Relaxed structures: Mg2ZnO3

In Mg2ZnO3, every Zn atom was replaced by Cd or Hg. Each began in the structure of Mg2ZnO3, and the atoms and the lattice relaxed within its symmetry.

Mg2ZnO3 (P4/nmm), relaxed in r2SCAN (VASP):
{"group": "P4/nmm", "origin": 2, "cell": {"a": 2.987, "c": 12.687}, "sites": [["Mg", "2c", 0.25, 0.25, 0.2484], ["Mg", "2c", 0.25, 0.25, 0.9179], ["O", "2c", 0.25, 0.25, 0.0826], ["O", "2c", 0.25, 0.25, 0.4143], ["O", "2c", 0.25, 0.25, 0.7534], ["Zn", "2c", 0.25, 0.25, 0.5843]]}

Mg2ZnO3 (P4/nmm), relaxed in PBEsol (VASP):
{"group": "P4/nmm", "origin": 2, "cell": {"a": 2.994, "c": 12.699}, "sites": [["Mg", "2c", 0.25, 0.25, 0.2492], ["Mg", "2c", 0.25, 0.25, 0.9176], ["O", "2c", 0.25, 0.25, 0.0828], ["O", "2c", 0.25, 0.25, 0.415], ["O", "2c", 0.25, 0.25, 0.7528], ["Zn", "2c", 0.25, 0.25, 0.5839]]}

Mg2CdO3 (P4/nmm), relaxed in r2SCAN (VASP):
{"group": "P4/nmm", "origin": 2, "cell": {"a": 3.135, "c": 13.217}, "sites": [["Cd", "2c", 0.25, 0.25, 0.5925], ["Mg", "2c", 0.25, 0.25, 0.2325], ["Mg", "2c", 0.25, 0.25, 0.9233], ["O", "2c", 0.25, 0.25, 0.0774], ["O", "2c", 0.25, 0.25, 0.3975], ["O", "2c", 0.25, 0.25, 0.7698]]}

Mg2CdO3 (P4/nmm), relaxed in PBEsol (VASP):
{"group": "P4/nmm", "origin": 2, "cell": {"a": 3.134, "c": 13.227}, "sites": [["Cd", "2c", 0.25, 0.25, 0.5918], ["Mg", "2c", 0.25, 0.25, 0.2335], ["Mg", "2c", 0.25, 0.25, 0.923], ["O", "2c", 0.25, 0.25, 0.0777], ["O", "2c", 0.25, 0.25, 0.3985], ["O", "2c", 0.25, 0.25, 0.7688]]}

Mg2HgO3 (P4/nmm), unstable to distortion according to a learned potential, relaxed in PBEsol (VASP):
{"group": "P4/nmm", "origin": 2, "cell": {"a": 3.146, "c": 13.87}, "sites": [["Hg", "2c", 0.25, 0.25, 0.6006], ["Mg", "2c", 0.25, 0.25, 0.2221], ["Mg", "2c", 0.25, 0.25, 0.9267], ["O", "2c", 0.25, 0.25, 0.0739], ["O", "2c", 0.25, 0.25, 0.3802], ["O", "2c", 0.25, 0.25, 0.7796]]}

Mg2CdO3 (P4/nmm), held on the lattice of Mg2ZnO3, relaxed in r2SCAN (VASP):
{"group": "P4/nmm", "origin": 2, "cell": {"a": 2.987, "c": 12.686}, "sites": [["Cd", "2c", 0.25, 0.25, 0.5885], ["Mg", "2c", 0.25, 0.25, 0.2341], ["Mg", "2c", 0.25, 0.25, 0.9226], ["O", "2c", 0.25, 0.25, 0.078], ["O", "2c", 0.25, 0.25, 0.3962], ["O", "2c", 0.25, 0.25, 0.7677]]}

Mg2CdO3 (P4/nmm), held on the lattice of Mg2ZnO3, relaxed in PBEsol (VASP):
{"group": "P4/nmm", "origin": 2, "cell": {"a": 2.994, "c": 12.698}, "sites": [["Cd", "2c", 0.25, 0.25, 0.5882], ["Mg", "2c", 0.25, 0.25, 0.2349], ["Mg", "2c", 0.25, 0.25, 0.9224], ["O", "2c", 0.25, 0.25, 0.0782], ["O", "2c", 0.25, 0.25, 0.3971], ["O", "2c", 0.25, 0.25, 0.767]]}
